Monoclinic SnHgSeTe from first principles

This crystal was derived from SnGeSeTe (Pm; itself made from GeSe by substitution) by replacing Ge by Hg.

The geometry is from rVV10 (our DFT code, 420 eV cutoff) under symmetry constraints.

Computing times, on virtual CPUs of a shared Intel Xeon (Granite Rapids) server
Method | k-points | One run
rVV10 (our DFT code) | 8×9×3 | 3.7 min on 2 CPUs
r2SCAN (our DFT code) | 8×9×3 | 3.1 min on 2 CPUs
One run is the wall time to compute the 8-atom cell from scratch, at fixed geometry with those k-points, plus any analysis of its bands, orbitals and charges, which differs between methods.

An atom moved by 1.2 Å as the cell relaxed, so its bonds may not be those that it was built with. The relaxed crystal lies within 0.1 Å of the higher symmetry P4mm. In a test of crystals so near a higher symmetry, about one in twenty had stopped over 1 meV per atom short of its minimum. The density of states is a broadened average over interpolated bands, and can be 20% or more from the value at the Fermi level itself. The geometry comes from the rVV10 functional, which tends to make lattice constants too large, by up to about 3%.

The crystal is monoclinic (Pm). Its primitive cell in extended XYZ format, in Å:
8
Lattice="4.3389 0 -0.0002 0 4.3218 0 -0.0196 0 12.5302" pbc="T T T"
Hg 1.081 2.161 1.742
Hg 3.262 0 4.67
Se 3.229 0 7.83
Se 1.082 2.161 4.836
Sn 3.232 0 10.721
Sn 1.08 2.161 7.65
Te 1.061 2.161 11.015
Te 3.25 0 1.655

Formation energy (eV/atom): rVV10 gives −0.194
Volume per atom (Å³): rVV10 gives 29.37
Density of states at E_F (states/eV per atom): rVV10 gives 0.43

It has no band gap in rVV10. Local-orbital LDA in the program CP2K disagrees on the volume per atom, giving 26.26 Å³.